Crystal record: MoFe3 (I4/mmm)

MoFe3 was derived from VPt3 (I4/mmm) by replacing V by Mo, then replacing Pt by Fe.

Method
PBEsol: plane-wave DFT (our DFT code), gave the structure

Computing times, on virtual CPUs of a shared AMD EPYC server
Method | k-points | One run
PBEsol (our DFT code) | 12×12×12 | 56 s on 1 CPU
r2SCAN (our DFT code) | 12×12×12 | 56 s on 1 CPU
SCAN+rVV10 (VASP) | 12×12×12 | not given
One run is the wall time to compute the 4-atom cell from scratch, at fixed geometry with those k-points, plus any analysis of its bands, orbitals and charges, which differs between methods.

Properties
Method
PBEsol

Bulk MoFe3 was computed with parallel spins. At its relaxed geometry under PBEsol, one antiparallel start ends within 15 meV per magnetic atom, so the true order is left open. The hybrid HSE06 in our DFT code has no result, as its electronic state failed the program's own checks. The machine-learned potential MACE-MPA-0 has no result, as it relaxes the crystal to another structure.

Stability
At 0 K, PBEsol finds no imaginary vibration at the zone centre, though r2SCAN in our DFT code finds it unstable against strain. In PBEsol it is unstable against its elements.

Structure
The crystal is tetragonal (I4/mmm). Its primitive cell in POSCAR format:
MoFe3
1.0
-1.7719 1.7719 3.6133
1.7719 -1.7719 3.6133
1.7719 1.7719 -3.6133
Mo Fe
1 3
Direct
0 0 0
0.5 0.5 0
0.75 0.25 0.5
0.25 0.75 0.5